Computed properties of GaAl2BBi4 (P3m1)

GaAl2BBi4 was derived from GaAl2BN4 (P3m1; itself made from GaN by substitution) by replacing N by Bi.

PBE: plane-wave DFT (VASP), gave the structure
SevenNet-0: machine-learned potential, relaxed for itself

Computing times, on virtual CPUs of a shared server
Method | k-points | One run
PBE (VASP) | 12×12×3 | 4.6 min on 2 CPUs
r2SCAN (VASP) | 12×12×3 | 9 min on 2 CPUs
SevenNet-0 | n/a | under 1 s on 1 CPU
One run is the wall time to compute the 8-atom cell from scratch, at fixed geometry with those k-points, plus any analysis of its bands, orbitals and charges, which differs between methods.

data_GaAl2BBi4
_symmetry_space_group_name_H-M 'P3m1'
_symmetry_Int_Tables_number 156
_cell_length_a 4.376
_cell_length_b 4.376
_cell_length_c 14.569
_cell_angle_alpha 90
_cell_angle_beta 90
_cell_angle_gamma 120
loop_
_atom_site_label
_atom_site_fract_x
_atom_site_fract_y
_atom_site_fract_z
B1 0.3333 0.6667 0.252
Bi1 0.3333 0.6667 0.4186
Bi2 0 0 0.2045
Bi3 0.3333 0.6667 0.9414
Bi4 0 0 0.68
Al1 0 0 0.4898
Al2 0.3333 0.6667 0.7507
Ga1 0 0 0.013

Property | PBE | SevenNet-0
Formation energy (eV/atom) | 0.345 | 0.330
Volume per atom (Å³) | 30.21 | 29.94

It has no band gap in PBE.

At 0 K, SevenNet-0 finds it unstable, with imaginary vibration at the zone centre (down to 27i cm⁻¹). In PBE it is unstable against its elements.